Relaxed structures: GeSb2SeTe3

Sheets with different numbers of (0001) layers were taken from layered GeSb2SeTe3, stacked as in the bulk. Indices refer to the conventional cell of the ordered crystal (R3m). Each sheet stands free in vacuum, and its atoms and in-plane lattice relaxed.

GeSb2SeTe3 (R3m), relaxed in optB88-vdW (CP2K):
{"group": "R3m", "cell": {"a": 4.299, "c": 41.459}, "sites": [["Ge", "3a", 0, 0, 0.5735], ["Sb", "3a", 0, 0, 0.427], ["Sb", "3a", 0, 0, 0.9936], ["Se", "3a", 0, 0, 0.2902], ["Te", "3a", 0, 0, 0.1359], ["Te", "3a", 0, 0, 0.7084], ["Te", "3a", 0, 0, 0.8714]]}

A sheet of GeSb2SeTe3 (R3m), 1 layer, relaxed in optB88-vdW (CP2K):
7
Lattice="4.251 0 0 -2.1255 3.6814 0 0 0 23.7446" pbc="T T F"
Te 0 0 6.343
Sb 0 2.454 8.128
Te 2.125 1.227 10.228
Sb 0 0 12.303
Se 0 2.454 13.822
Ge 2.125 1.227 15.986
Te 0 0 17.459

A sheet of GeSb2SeTe3 (R3m), 2 layers, relaxed in optB88-vdW (CP2K):
14
Lattice="4.2739 0 0 -2.137 3.7013 0 0 0 37.2205" pbc="T T F"
Te 0 0 6.122
Sb 0 2.468 7.885
Te 2.137 1.234 9.99
Sb 0 0 12.033
Se 0 2.468 13.549
Ge 2.137 1.234 15.67
Te 0 0 17.139
Te 0 2.468 20.112
Sb 2.137 1.234 21.888
Te 0 0 23.995
Sb 0 2.468 26.046
Se 2.137 1.234 27.553
Ge 0 0 29.714
Te 0 2.468 31.174
